Relaxed structures: CoP4

Hydrostatic pressure was applied to CoP4. The atoms and the lattice relaxed at each pressure.

CoP4 (Immm), unstable to distortion according to a learned potential, relaxed in PBE (SIESTA):
{"group": "Immm", "cell": {"a": 3.357, "b": 4.98, "c": 9.343}, "sites": [["Co", "2a", 0, 0, 0], ["P", "8l", 0, 0.2642, 0.3764]]}

CoP4 (Immm), at 3 GPa, relaxed in PBEsol (VASP):
{"group": "Immm", "cell": {"a": 3.218, "b": 4.749, "c": 8.94}, "sites": [["Co", "2a", 0, 0, 0], ["P", "8l", 0, 0.2576, 0.367]]}

CoP4 (Immm), at 3 GPa, relaxed in PBE (SIESTA):
{"group": "Immm", "cell": {"a": 3.274, "b": 4.846, "c": 9.135}, "sites": [["Co", "2a", 0, 0, 0], ["P", "8l", 0, 0.2581, 0.3699]]}

CoP4 (Immm), at 6 GPa, relaxed in PBEsol (VASP):
{"group": "Immm", "cell": {"a": 3.165, "b": 4.699, "c": 8.868}, "sites": [["Co", "2a", 0, 0, 0], ["P", "8l", 0, 0.2549, 0.3639]]}

CoP4 (Immm), at 6 GPa, relaxed in PBE (SIESTA):
{"group": "Immm", "cell": {"a": 3.2, "b": 4.765, "c": 9.062}, "sites": [["Co", "2a", 0, 0, 0], ["P", "8l", 0, 0.2551, 0.3647]]}

CoP4 (Immm), at 12 GPa, relaxed in PBEsol (VASP):
{"group": "Immm", "cell": {"a": 3.085, "b": 4.641, "c": 8.779}, "sites": [["Co", "2a", 0, 0, 0], ["P", "8l", 0, 0.2512, 0.3602]]}

CoP4 (Immm), at 12 GPa, relaxed in PBE (SIESTA):
{"group": "Immm", "cell": {"a": 3.105, "b": 4.699, "c": 8.955}, "sites": [["Co", "2a", 0, 0, 0], ["P", "8l", 0, 0.2505, 0.3597]]}
